Orthorhombic Mg6Zr3Sc5 from first principles

Mg6Zr3Sc5 was built from Mg3Zr4 (I4/mmm) by replacing 62.5% of the Zr by Sc in an ordered pattern.

Method
Structure relaxed by r2SCAN in the program VASP. Relaxed separately: PBEsol (VASP), the machine-learned potential PET-MAD-S 1.6 and SOGGA11 (VASP).

Computing times, on virtual CPUs of a shared Intel Xeon server
Method | k-points | One run
r2SCAN (VASP) | 7×7×7 | 4.8 min on 16 CPUs
PBEsol (VASP) | 7×7×7 | 5.1 min on 8 CPUs
SOGGA11 (VASP) | 7×7×7 | 3 min on 16 CPUs
PET-MAD-S 1.6 | n/a | under 1 s on 1 CPU
One run is the wall time to compute the 14-atom cell from scratch, at fixed geometry with those k-points, plus any analysis of its bands, orbitals and charges, which differs between methods.

SOGGA11 is a GGA of the Minnesota family, which keeps the gradient expansion to second order and was otherwise fitted to molecules. The density of states is a broadened average over interpolated bands, and can be 20% or more from the value at the Fermi level itself.

Properties
Formation energy (eV/atom): r2SCAN gives −0.052, PBEsol gives −0.046, PET-MAD-S 1.6 gives −0.019, SOGGA11 gives −0.047
Volume per atom (Å³): r2SCAN gives 23.35, PBEsol gives 22.64, PET-MAD-S 1.6 gives 23.50, SOGGA11 gives 24.78
Bulk modulus (GPa): PET-MAD-S 1.6 gives 51
Density of states within 0.4 eV of E_F (states/eV per atom): r2SCAN gives 0.82, PBEsol gives 0.85, SOGGA11 gives 0.91

It has no band gap in r2SCAN, and the states at the Fermi level are mainly Sc d and Zr d.

Stability
At 0 K, PET-MAD-S 1.6 finds no imaginary vibration in a supercell of 56 atoms.

Structure
Orthorhombic, Amm2 (No. 38), with a = 4.578 Å, b = 4.598 Å, c = 31.051 Å
Mg 2a (0, 0, 0), 2b (1/2, 0, 0.4999), 2a (0, 0, 0.2841), 2b (1/2, 0, 0.7835), 2b (1/2, 0, 0.2153), 2a (0, 0, 0.7153)
Sc 2a (0, 0, 0.1420), 2b (1/2, 0, 0.3581), 2a (0, 0, 0.8581), 2a (0, 0, 0.4296), 2b (1/2, 0, 0.0722)
Zr 2b (1/2, 0, 0.6410), 2b (1/2, 0, 0.9267), 2a (0, 0, 0.5743)